Relaxed structures: FeCoPt

A uniaxial stress strained FeCoPt along [010]. Positive strain is tensile. Indices refer to the conventional cell of the ordered crystal (Imm2). The atoms and the rest of the lattice relaxed, so that the only stress is the imposed one.

FeCoPt (Imm2), -1% uniaxial strain along [010], spin-polarized, relaxed in PBEsol (VASP):
{"group": "Imm2", "cell": {"a": 2.64, "b": 3.532, "c": 7.982}, "sites": [["Co", "2a", 0, 0, 0.6736], ["Fe", "2a", 0, 0, 0.3259], ["Pt", "2a", 0, 0, 0.0004]]}

FeCoPt (Imm2), +1% uniaxial strain along [010], spin-polarized, relaxed in PBEsol (VASP):
{"group": "Imm2", "cell": {"a": 2.624, "b": 3.603, "c": 7.9}, "sites": [["Co", "2a", 0, 0, 0.6719], ["Fe", "2a", 0, 0, 0.3276], ["Pt", "2a", 0, 0, 0.0005]]}

FeCoPt (Imm2), +2% uniaxial strain along [010], spin-polarized, relaxed in PBEsol (VASP):
{"group": "Imm2", "cell": {"a": 2.616, "b": 3.639, "c": 7.863}, "sites": [["Co", "2a", 0, 0, 0.6711], ["Fe", "2a", 0, 0, 0.3284], ["Pt", "2a", 0, 0, 0.0005]]}

FeCoPt (Imm2), +2% uniaxial strain along [010], other dimensions held, spin-polarized, relaxed in PBEsol (VASP):
{"group": "Imm2", "cell": {"a": 2.632, "b": 3.639, "c": 7.94}, "sites": [["Co", "2a", 0, 0, 0.6716], ["Fe", "2a", 0, 0, 0.3279], ["Pt", "2a", 0, 0, 0.0005]]}
